Computed properties of ZrPb3O8 (C222)

This crystal was derived from PbO2 (I41/amd) by replacing 25% of the Pb by Zr in an ordered pattern.

Our DFT code relaxed the cell in r2SCAN, with our DFT code's soft PAW datasets, plane waves to 500 eV, Gaussian smearing of 0.1 eV. A copy was also relaxed with the hybrid HSE06 (our DFT code), PBEsol (our DFT code) and the machine-learned potential SevenNet-l3i5.

Computing times, on virtual CPUs of a shared AMD EPYC server
Method | k-points | One run
r2SCAN (our DFT code) | 6×6×6 | 2.1 min on 1 CPU
PBEsol (our DFT code) | 6×6×6 | 76 s on 1 CPU
revTPSS (VASP) | 6×6×6 | not given
HSE06 (our DFT code) | 3×3×3 | 89 s on 1 CPU
SevenNet-l3i5 | n/a | under 1 s on 1 CPU
One run is the wall time to compute the 12-atom cell from scratch, at fixed geometry with those k-points, plus any analysis of its bands, orbitals and charges, which differs between methods. Semilocal runs correct the energies, forces and stresses of HSE06 (our DFT code) for a coarse k-mesh, and a single run's time leaves them out.

Spin-orbit coupling is left out of the properties listed below, though the crystal holds Pb. The HSE06 k-mesh is coarse, which can put its gap about 0.05 eV off.

The crystal is orthorhombic (C222). Its primitive cell in POSCAR format:
ZrPb3O8
1.0
0 4.1192 4.1192
0 -4.12 4.12
5.5187 -2.0596 -2.0596
O Zr Pb
8 1 3
Direct
0.8045 0.4941 0.598
0.2935 0.0059 0.598
0.1946 0.25 0.8891
0.6983 0.75 0.8966
0.8054 0.25 0.1109
0.3017 0.75 0.1034
0.7065 0.0059 0.402
0.1955 0.4941 0.402
0 0.25 0.5
0.5 0.75 0.5
0.5 0.0019 0
0 0.4981 0

Zr has 6 O at 2.08 to 2.15 Å; Pb has 6 O at 2.14 to 2.22 Å.

Property | r2SCAN | HSE06 | PBEsol | SevenNet-l3i5
Band gap (eV) | 1.21 | 2.07 | 0.80 | n/a
Formation energy (eV/atom) | −1.578 | −1.399 | −1.464 | −1.400
Volume per atom (Å³) | 15.61 | 15.35 | 15.67 | 16.33
Bulk modulus (GPa) | n/a | n/a | 125 | 116
Harmonic-mean electron mass (m_e) | 0.278 | 0.288 | 0.255 | n/a
Shear modulus (GPa) | n/a | n/a | 24 | 21

In r2SCAN the gap is nearly direct in this ordered cell; the valence edge is mainly O p; the conduction edge is mainly Pb s and O p.

At 0 K, r2SCAN finds no imaginary vibration at the zone centre.